Ca8VGe2O14 (C2)

The starting structure is that of Sr8PtSi2O14 (C2), with Pt replaced by V, Si replaced by Ge, and Sr replaced by Ca.

Method
VASP relaxed the atoms and the lattice in PBE+U, with PBE PAW potentials (O, Ca_pv, V_pv, Ge_d), a 520 eV cutoff, Gaussian smearing of 0.05 eV, U = 3.25 eV on V d and 4×4×4 k-points along the computed cell's own vectors. r2SCAN was run once at that geometry, with no U, from the same starting spins. The spins are collinear and spin–orbit coupling is left out, so no moment has an orbital part. An atom's moment is the part within a sphere round it, so the atoms' moments needn't add up to the cell's. In a test, such moments on V to Ni lay typically 0.2 to 0.4 μB from measured ordered moments.

Computing times, on virtual CPUs of a shared Intel Xeon server
Method | k-points | Work | Runs | Total CPU time
PBE+U (VASP) | 4×4×4 | 1 cell of 25 atoms, relaxed | 3 | 3.6 h
r2SCAN (VASP) | 4×4×4 | 1 cell of 25 atoms, fixed geometry | 1 | 3.1 h
A total includes any relaxation, mostly from another method's geometry, and further runs for band edges, spin states, other properties or references, whose cells and meshes can differ.

The PBE+U formation energy is against the pure elements, each relaxed by the same method but with no U on V. It includes the fitted corrections of Wang et al. (2021) that the Materials Project uses: −0.687 eV for each O and −1.700 eV for each V. In a test on known compounds, such values lay typically 0.05 eV per atom from measured enthalpies, and over 0.18 in one case of ten. It doesn't show whether the crystal is stable against other compounds.

Results
Property | Method and value
Net spin moment of the 25-atom cell | PBE+U gives 1.00 μB, r2SCAN gives 1.00 μB
Formation energy | PBE+U gives −2.999 eV/atom
Volume | PBE+U gives 13.44 Å³ per atom

In PBE+U the state given has parallel spins, and a gap at the computed k-points. Its spins started with sizes of 3 μB on V. The crystal was relaxed from a start with parallel spins. No other order was tried, so the true one is left open. The relaxation kept the symmetry of the atoms and their starting spins. Any distortions of under 0.02 Å were then averaged out.

Structure
The crystal is monoclinic, C2 (No. 5), with a = 18.384 Å, b = 5.532 Å, c = 7.049 Å, β = 110.4°. These and the sites are of the conventional cell, and the computed one has 25 atoms.

Element | Site | Position | Spin moment in PBE+U (μB) | Spin moment in r2SCAN (μB)
O | 4c | 0.1899, 0.1495, 0.7076 | 0.00 | 0.00
O | 4c | 0.0759, 0.2614, 0.1280 | −0.01 | 0.00
O | 4c | 0.4136, 0.0502, 0.4809 | 0.00 | 0.00
O | 4c | 0.0365, 0.0217, 0.7519 | 0.00 | 0.00
O | 4c | 0.3287, 0.0625, 0.0599 | 0.00 | 0.00
O | 4c | 0.2438, 0.1037, 0.3394 | 0.00 | 0.00
O | 4c | 0.0758, 0.7720, 0.1341 | 0.00 | 0.00
Ca | 4c | 0.4791, 0.0130, 0.2008 | 0.00 | 0.00
Ca | 4c | 0.4128, 0.4845, 0.5515 | 0.00 | 0.00
Ca | 4c | 0.3439, 0.5024, 0.0144 | 0.00 | 0.00
Ca | 4c | 0.1846, 0.5017, 0.2763 | 0.00 | 0.00
V | 2a | 0, 0.0180, 0 | 0.96 | 0.92
Ge | 4c | 0.1763, 0.4681, 0.7061 | 0.00 | 0.00